Relaxed structures: Pb4SnSe5

In Pb4SnSe5, every Pb atom was replaced by Zn, Ge, Cd or Hg. Each began in the structure of Pb4SnSe5, and the atoms and the lattice relaxed within its symmetry.

Cd4SnSe5 (I4/mmm), held on the lattice of Pb4SnSe5, relaxed in PBEsol (VASP):
{"group": "I4/mmm", "cell": {"a": 4.292, "c": 30.361}, "sites": [["Cd", "4e", 0, 0, 0.2008], ["Cd", "4e", 0, 0, 0.3935], ["Se", "2b", 0, 0, 0.5], ["Se", "4e", 0, 0, 0.1042], ["Se", "4e", 0, 0, 0.2984], ["Sn", "2a", 0, 0, 0]]}
